Relaxed structures: Ga4AsSb3

The amount of Si in Ga4AsSb3 was varied, by putting it in place of one Ga atom (site 3 of 4) in cells of 32 and 8 atoms. In each cell the atoms and the lattice relaxed.

Ga4AsSb3 (R3m), relaxed in r2SCAN+D4 (VASP):
{"group": "R3m", "cell": {"a": 4.243, "c": 41.547}, "sites": [["As", "3a", 0, 0, 0.6876], ["Ga", "3a", 0, 0, 0.0034], ["Ga", "3a", 0, 0, 0.251], ["Ga", "3a", 0, 0, 0.4988], ["Ga", "3a", 0, 0, 0.7466], ["Sb", "3a", 0, 0, 0.1875], ["Sb", "3a", 0, 0, 0.4354], ["Sb", "3a", 0, 0, 0.9397]]}

Ga4AsSb3 (R3m), relaxed in LDA (CP2K):
{"group": "R3m", "cell": {"a": 4.213, "c": 41.234}, "sites": [["As", "3a", 0, 0, 0.6875], ["Ga", "3a", 0, 0, 0.0034], ["Ga", "3a", 0, 0, 0.251], ["Ga", "3a", 0, 0, 0.4988], ["Ga", "3a", 0, 0, 0.7467], ["Sb", "3a", 0, 0, 0.1875], ["Sb", "3a", 0, 0, 0.4354], ["Sb", "3a", 0, 0, 0.9396]]}

Si substituting for Ga (site 3 of 4) in Ga4AsSb3 (R3m), 6.25% Si, relaxed in PBE (VASP):
{"group": "R3m", "cell": {"a": 8.658, "c": 42.234}, "sites": [["As", "3a", 0, 0, 0.187], ["As", "9b", 0.1673, 0.3347, 0.5208], ["Ga", "3a", 0, 0, 0.2458], ["Ga", "3a", 0, 0, 0.504], ["Ga", "3a", 0, 0, 0.7516], ["Ga", "9b", 0.0005, 0.5003, 0.5044], ["Ga", "9b", 0.0019, 0.501, 0.2464], ["Ga", "9b", 0.0029, 0.5015, 0.7516], ["Ga", "9b", 0.1688, 0.3375, 0.3312], ["Sb", "3a", 0, 0, 0.439], ["Sb", "3a", 0, 0, 0.6879], ["Sb", "3a", 0, 0, 0.9358], ["Sb", "9b", 0.0008, 0.5004, 0.4402], ["Sb", "9b", 0.001, 0.5005, 0.9348], ["Sb", "9b", 0.0016, 0.5008, 0.6873], ["Si", "3a", 0, 0, 0.9986]]}

Si substituting for Ga (site 3 of 4) in Ga4AsSb3 (R3m), 6.25% Si, relaxed in LDA (CP2K):
{"group": "R3m", "cell": {"a": 8.447, "c": 41.185}, "sites": [["As", "3a", 0, 0, 0.187], ["As", "9b", 0.1672, 0.3345, 0.5207], ["Ga", "3a", 0, 0, 0.246], ["Ga", "3a", 0, 0, 0.5039], ["Ga", "3a", 0, 0, 0.7515], ["Ga", "9b", 0.0003, 0.5001, 0.5043], ["Ga", "9b", 0.0019, 0.5009, 0.2465], ["Ga", "9b", 0.0026, 0.5013, 0.7516], ["Ga", "9b", 0.1686, 0.3372, 0.3313], ["Sb", "3a", 0, 0, 0.4392], ["Sb", "3a", 0, 0, 0.6879], ["Sb", "3a", 0, 0, 0.9356], ["Sb", "9b", 0.0002, 0.5001, 0.6874], ["Sb", "9b", 0.0008, 0.5004, 0.4402], ["Sb", "9b", 0.0009, 0.5005, 0.9348], ["Si", "3a", 0, 0, 0.9987]]}

Si substituting for Ga (site 3 of 4) in Ga4AsSb3 (R3m), 25% Si, relaxed in PBE (VASP):
8
Lattice="-4.3818 0 0 2.1909 -3.7947 0 2.1909 1.2649 13.8076" pbc="T T T"
Sb 0 0 2.526
Ga 0 -2.53 3.41
Sb 0 -2.53 6.137
Si 2.191 -1.265 6.942
Sb 2.191 -1.265 9.56
Ga 0 0 10.462
As 0 0 12.946
Ga 0 -2.53 13.604

Si substituting for Ga (site 3 of 4) in Ga4AsSb3 (R3m), 25% Si, relaxed in r2SCAN+D4 (VASP):
8
Lattice="-4.3192 0 0 2.1596 -3.7405 0 2.1596 1.2468 13.4581" pbc="T T T"
Sb 0 0 2.475
Ga 0 -2.494 3.336
Sb 0 -2.494 6
Si 2.16 -1.247 6.741
Sb 2.16 -1.247 9.319
Ga 0 0 10.178
As 0 0 12.621
Ga 0 -2.494 13.255

Si substituting for Ga (site 3 of 4) in Ga4AsSb3 (R3m), 25% Si, relaxed in LDA (CP2K):
8
Lattice="-4.2767 0 0 2.1384 -3.7037 0 2.1384 1.2346 13.4064" pbc="T T T"
Sb 0 0 2.456
Ga 0 -2.469 3.312
Sb 0 -2.469 5.959
Si 2.138 -1.235 6.731
Sb 2.138 -1.235 9.288
Ga 0 0 10.146
As 0 0 12.579
Ga 0 -2.469 13.21
